Relaxed structures: GeO2

In GeO2, every Ge atom was replaced by Ti or Sn. Each began in the structure of GeO2, and the atoms and the lattice relaxed within its symmetry.

GeO2 (P3121), relaxed in rSCAN (VASP):
{"group": "P3_121", "cell": {"a": 4.98, "c": 5.662}, "sites": [["Ge", "3a", 0, 0.4482, "2/3"], ["O", "6c", 0.0904, 0.6947, 0.4226]]}

TiO2 (P3121), relaxed in PBEsol (Quantum ESPRESSO):
{"group": "P3_121", "cell": {"a": 5.707, "c": 6.268}, "sites": [["O", "6c", 0.2072, 0.782, 0.4959], ["Ti", "3a", 0, 0.4971, "2/3"]]}

TiO2 (P3121), relaxed in PBE (CP2K):
{"group": "P3_121", "cell": {"a": 5.66, "c": 6.193}, "sites": [["O", "6c", 0.1643, 0.7431, 0.4647], ["Ti", "3a", 0, 0.4753, "2/3"]]}

SnO2 (P3121), relaxed in PBEsol (Quantum ESPRESSO):
{"group": "P3_121", "cell": {"a": 5.23, "c": 6.254}, "sites": [["O", "6c", 0.0438, 0.6672, 0.4108], ["Sn", "3a", 0, 0.4299, "2/3"]]}

SnO2 (P3121), relaxed in LDA (ABINIT):
{"group": "P3_121", "cell": {"a": 5.034, "c": 6.098}, "sites": [["O", "6c", 0.0158, 0.6545, 0.408], ["Sn", "3a", 0, 0.4155, "2/3"]]}

SnO2 (P3121), relaxed in rSCAN (VASP):
{"group": "P3_121", "cell": {"a": 5.263, "c": 6.229}, "sites": [["O", "6c", 0.0488, 0.6688, 0.4128], ["Sn", "3a", 0, 0.4285, "2/3"]]}

TiO2 (P3121), held on the lattice of GeO2, relaxed in PBEsol (Quantum ESPRESSO):
{"group": "P3_121", "cell": {"a": 4.988, "c": 5.692}, "sites": [["O", "6c", 0.0606, 0.6732, 0.4147], ["Ti", "3a", 0, 0.4284, "2/3"]]}

TiO2 (P3121), held on the lattice of GeO2, relaxed in rSCAN (VASP):
{"group": "P3_121", "cell": {"a": 4.982, "c": 5.672}, "sites": [["O", "6c", 0.0566, 0.6709, 0.4145], ["Ti", "3a", 0, 0.4249, "2/3"]]}

TiO2 (P3121), held on the lattice of GeO2, relaxed in PBE (CP2K):
{"group": "P3_121", "cell": {"a": 5.077, "c": 5.782}, "sites": [["O", "6c", 0.0707, 0.6789, 0.4177], ["Ti", "3a", 0, 0.4331, "2/3"]]}
